Crystal record: Sr8Mg (I4/mmm)

Sr8Mg was derived from Ba8Mg (I4/mmm) by replacing Ba by Sr.

VASP relaxed the cell in r2SCAN, with PBE PAW potentials (Mg, Sr_sv), a 520 eV cutoff, Gaussian smearing of 0.1 eV. That geometry also served for OFR2 (VASP). A copy was also relaxed with PBEsol (GPAW) and the machine-learned potential PET-MAD-S 1.6.

Computing times, on virtual CPUs of a shared Intel Xeon server
Method | k-points | One run
r2SCAN (VASP) | 7×7×7 | not given
r2SCAN (GPAW) | 7×7×7 | 15 min on 8 CPUs
PBEsol (GPAW) | 7×7×7 | 4.1 min on 8 CPUs
OFR2 (VASP) | 7×7×7 | not given
PET-MAD-S 1.6 | n/a | under 1 s on 1 CPU
One run is the wall time to compute the 9-atom cell from scratch, at fixed geometry with those k-points, plus any analysis of its bands, orbitals and charges, which differs between methods.

OFR2 is an orbital-free form of r2SCAN, made for metals, which takes the density's Laplacian in place of the kinetic energy density. The density of states is a broadened average over interpolated bands, and can be 20% or more from the value at the Fermi level itself.

{"space_group": "I4/mmm (No. 139)", "abc_angstrom": [13.88, 13.88, 4.796], "angles": [90, 90, 90], "sites": [["Mg", "2a", 0, 0, 0], ["Sr", "8h", 0.3465, 0.3465, 0], ["Sr", "8i", 0, 0.3335, 0]]}

Property | r2SCAN | PBEsol | PET-MAD-S 1.6 | OFR2
Formation energy (eV/atom) | 0.026 | 0.018 | 0.027 | n/a
Volume per atom (Å³) | 51.33 | 47.73 | 51.96 | n/a
Bulk modulus (GPa) | n/a | n/a | 13 | n/a
Density of states within 0.4 eV of E_F (states/eV per atom) | 1.18 | 1.22 | n/a | 1.28

It has no band gap in r2SCAN, and the states at the Fermi level are mainly Sr d and Sr p.

At 0 K, PET-MAD-S 1.6 finds a vibration that is very soft or unstable. In r2SCAN it is unstable against its elements.